Relaxed structures: SnGeTe3

In a sheet of SnGeTe3, one Ge atom in 6 was replaced by Al or In. All runs used one cell of 30 atoms, in which the atoms and the in-plane lattice relaxed.

A sheet of SnGeTe3, relaxed in r2SCAN:
30
Lattice="0 12.4412 0 -10.7744 -6.2206 0 0 0 17.093" pbc="T T F"
Te -9.544 -4.089 6.556
Te -5.952 -2.131 6.556
Te -9.644 0 6.556
Te -2.461 0 6.556
Te -5.952 2.131 6.556
Te -9.544 4.089 6.556
Te -2.361 4.089 6.556
Te -6.053 6.221 6.556
Te -2.361 8.352 6.556
Ge -7.183 0 7.334
Ge 0 0 7.334
Ge -3.591 6.221 7.334
Sn -7.183 -4.147 8.547
Sn -3.591 -2.074 8.547
Sn -3.591 2.074 8.547
Sn -7.183 4.147 8.547
Sn 0 4.147 8.547
Sn 0 8.294 8.547
Ge -7.183 0 9.759
Ge 0 0 9.759
Ge -3.591 6.221 9.759
Te -8.414 -2.131 10.537
Te -4.722 0 10.537
Te -8.414 2.131 10.537
Te -1.231 2.131 10.537
Te -4.822 4.089 10.537
Te -8.313 6.221 10.537
Te -1.13 6.221 10.537
Te -4.822 8.352 10.537
Te -1.231 10.31 10.537

A sheet of SnGeTe3, relaxed in PBEsol:
30
Lattice="0 12.242 0 -10.6019 -6.121 0 0 0 17.093" pbc="T T F"
Te -9.371 -3.989 6.549
Te -5.837 -2.132 6.549
Te -9.53 0 6.549
Te -2.462 0 6.549
Te -5.837 2.132 6.549
Te -9.371 3.989 6.549
Te -2.303 3.989 6.549
Te -5.996 6.121 6.549
Te -2.303 8.253 6.549
Ge -7.068 0 7.332
Ge 0 0 7.332
Ge -3.534 6.121 7.332
Sn -7.068 -4.081 8.547
Sn -3.534 -2.04 8.547
Sn -3.534 2.04 8.547
Sn -7.068 4.081 8.547
Sn 0 4.081 8.547
Sn 0 8.161 8.547
Ge -7.068 0 9.761
Ge 0 0 9.761
Ge -3.534 6.121 9.761
Te -8.299 -2.132 10.544
Te -4.606 0 10.544
Te -8.299 2.132 10.544
Te -1.231 2.132 10.544
Te -4.765 3.989 10.544
Te -8.14 6.121 10.544
Te -1.072 6.121 10.544
Te -4.765 8.253 10.544
Te -1.231 10.11 10.544

A sheet of SnGeTe3, relaxed in HSE06:
30
Lattice="0 12.3558 0 -10.7004 -6.1779 0 0 0 17.093" pbc="T T F"
Te -9.473 -4.052 6.556
Te -5.906 -2.126 6.556
Te -9.588 0 6.556
Te -2.455 0 6.556
Te -5.906 2.126 6.556
Te -9.473 4.052 6.556
Te -2.339 4.052 6.556
Te -6.021 6.178 6.556
Te -2.339 8.304 6.556
Ge -7.134 0 7.333
Ge 0 0 7.333
Ge -3.567 6.178 7.333
Sn -7.134 -4.119 8.547
Sn -3.567 -2.059 8.547
Sn -3.567 2.059 8.547
Sn -7.134 4.119 8.547
Sn 0 4.119 8.547
Sn 0 8.237 8.547
Ge -7.134 0 9.76
Ge 0 0 9.76
Ge -3.567 6.178 9.76
Te -8.361 -2.126 10.537
Te -4.679 0 10.537
Te -8.361 2.126 10.537
Te -1.227 2.126 10.537
Te -4.794 4.052 10.537
Te -8.246 6.178 10.537
Te -1.112 6.178 10.537
Te -4.794 8.304 10.537
Te -1.227 10.23 10.537

Al substituting for Ge in a sheet of SnGeTe3, 1 in 6, relaxed in r2SCAN:
30
Lattice="0 12.4387 0 -10.7722 -6.2193 0 0 0 17.093" pbc="T T F"
Te -9.511 -4.036 6.567
Te -5.945 -2.142 6.618
Te -9.655 0 6.618
Te -2.521 0 6.567
Te -5.945 2.142 6.618
Te -9.511 4.036 6.567
Te -2.359 4.086 6.571
Te -6.054 6.219 6.571
Te -2.359 8.353 6.571
Al 0 0 7.168
Ge -3.591 6.219 7.344
Ge -7.181 0 7.37
Sn -7.213 -4.16 8.549
Sn -10.768 -2.108 8.549
Sn -3.563 -2.052 8.549
Sn -10.768 2.108 8.549
Sn -3.563 2.052 8.549
Sn -7.213 4.16 8.549
Ge 0 0 9.621
Ge -7.181 0 9.79
Ge -3.591 6.219 9.766
Te -8.416 -2.139 10.547
Te -4.712 0 10.547
Te -8.416 2.139 10.547
Te -1.219 2.111 10.532
Te -4.826 4.08 10.514
Te -8.335 6.219 10.532
Te -1.12 6.219 10.514
Te -4.826 8.359 10.514
Te -1.219 10.328 10.532

Al substituting for Ge in a sheet of SnGeTe3, 1 in 6, relaxed in PBEsol:
30
Lattice="0 12.2477 0 -10.6068 -6.1238 0 0 0 17.093" pbc="T T F"
Te -9.346 -3.94 6.556
Te -5.832 -2.145 6.614
Te -9.549 0 6.614
Te -2.521 0 6.556
Te -5.832 2.145 6.614
Te -9.346 3.94 6.556
Te -2.302 3.987 6.566
Te -6.003 6.124 6.566
Te -2.302 8.261 6.566
Al 0 0 7.15
Ge -3.536 6.124 7.339
Ge -7.071 0 7.364
Sn -7.102 -4.098 8.553
Sn -10.605 -2.075 8.553
Sn -3.507 -2.023 8.553
Sn -3.507 2.023 8.553
Sn -10.605 2.075 8.553
Sn -7.102 4.098 8.553
Ge 0 0 9.611
Ge -7.071 0 9.793
Ge -3.536 6.124 9.769
Te -1.217 2.108 10.539
Te -4.773 3.981 10.52
Te -8.172 6.124 10.539
Te -1.062 6.124 10.52
Te -4.773 8.266 10.52
Te -1.217 10.139 10.539
Te -8.307 -2.141 10.555
Te -4.599 0 10.555
Te -8.307 2.141 10.555

Al substituting for Ge in a sheet of SnGeTe3, 1 in 6, relaxed in HSE06:
30
Lattice="0 12.3589 0 -10.7032 -6.1795 0 0 0 17.093" pbc="T T F"
Te -9.443 -3.997 6.571
Te -5.901 -2.139 6.619
Te -9.605 0 6.619
Te -2.52 0 6.571
Te -5.901 2.139 6.619
Te -9.443 3.997 6.571
Te -2.338 4.049 6.575
Te -6.027 6.179 6.575
Te -2.338 8.309 6.575
Al 0 0 7.168
Ge -3.568 6.179 7.343
Ge -7.135 0 7.365
Sn -7.168 -4.133 8.55
Sn -10.699 -2.095 8.55
Sn -3.54 -2.038 8.55
Sn -3.54 2.038 8.55
Sn -10.699 2.095 8.55
Sn -7.168 4.133 8.55
Ge 0 0 9.621
Ge -7.135 0 9.788
Ge -3.568 6.179 9.767
Te -8.367 -2.134 10.545
Te -4.672 0 10.545
Te -8.367 2.134 10.545
Te -1.217 2.107 10.527
Te -4.801 4.043 10.511
Te -8.27 6.179 10.527
Te -1.101 6.179 10.511
Te -4.801 8.316 10.511
Te -1.217 10.252 10.527

In substituting for Ge in a sheet of SnGeTe3, 1 in 6, relaxed in r2SCAN:
30
Lattice="0 12.487 0 -10.8141 -6.2435 0 0 0 17.093" pbc="T T F"
Te -9.464 -3.905 6.516
Te -2.7 0 6.516
Te -9.464 3.905 6.516
Te -5.971 -2.145 6.635
Te -9.687 0 6.635
Te -5.971 2.145 6.635
Te -2.369 4.103 6.583
Te -6.076 6.244 6.583
Te -2.369 8.384 6.583
In 0 0 7.051
Ge -3.605 6.244 7.344
Ge -7.209 0 7.395
Sn -7.235 -4.161 8.552
Sn -10.8 -2.103 8.552
Sn -3.593 -2.058 8.552
Sn -10.8 2.103 8.552
Sn -3.593 2.058 8.552
Sn -7.235 4.161 8.552
Ge 0 0 9.67
Ge -7.209 0 9.818
Ge -3.605 6.244 9.77
Te -1.226 2.124 10.534
Te -4.841 4.102 10.518
Te -8.361 6.244 10.534
Te -1.132 6.244 10.518
Te -4.841 8.385 10.518
Te -1.226 10.363 10.534
Te -8.449 -2.147 10.56
Te -4.731 0 10.56
Te -8.449 2.147 10.56

In substituting for Ge in a sheet of SnGeTe3, 1 in 6, relaxed in PBEsol:
30
Lattice="0 12.2966 0 -10.6491 -6.1483 0 0 0 17.093" pbc="T T F"
Te -9.301 -3.813 6.51
Te -2.697 0 6.51
Te -9.301 3.813 6.51
Te -5.86 -2.146 6.63
Te -9.578 0 6.63
Te -5.86 2.146 6.63
Te -2.313 4.006 6.581
Te -6.023 6.148 6.581
Te -2.313 8.29 6.581
In 0 0 7.025
Ge -3.55 6.148 7.343
Ge -7.099 0 7.395
Sn -7.124 -4.101 8.557
Sn -10.638 -2.072 8.557
Sn -3.536 -2.029 8.557
Sn -3.536 2.029 8.557
Sn -10.638 2.072 8.557
Sn -7.124 4.101 8.557
Ge 0 0 9.647
Ge -7.099 0 9.825
Ge -3.55 6.148 9.776
Te -1.224 2.12 10.537
Te -4.788 4.004 10.524
Te -8.201 6.148 10.537
Te -1.074 6.148 10.524
Te -4.788 8.292 10.524
Te -1.224 10.177 10.537
Te -8.34 -2.149 10.566
Te -4.617 0 10.566
Te -8.34 2.149 10.566

In substituting for Ge in a sheet of SnGeTe3, 1 in 6, relaxed in HSE06:
30
Lattice="0 12.4069 0 -10.7447 -6.2034 0 0 0 17.093" pbc="T T F"
Te -9.395 -3.866 6.519
Te -2.699 0 6.519
Te -9.395 3.866 6.519
Te -5.928 -2.139 6.637
Te -9.633 0 6.637
Te -5.928 2.139 6.637
Te -2.349 4.068 6.588
Te -6.047 6.203 6.588
Te -2.349 8.339 6.588
In 0 0 7.037
Ge -3.582 6.203 7.347
Ge -7.163 0 7.4
Sn -7.189 -4.134 8.553
Sn -10.73 -2.089 8.553
Sn -3.57 -2.044 8.553
Sn -3.57 2.044 8.553
Sn -10.73 2.089 8.553
Sn -7.189 4.134 8.553
Ge 0 0 9.658
Ge -7.163 0 9.825
Ge -3.582 6.203 9.774
Te -1.223 2.119 10.526
Te -4.816 4.065 10.516
Te -8.298 6.203 10.526
Te -1.113 6.203 10.516
Te -4.816 8.341 10.516
Te -1.223 10.288 10.526
Te -8.4 -2.143 10.56
Te -4.688 0 10.56
Te -8.4 2.143 10.56
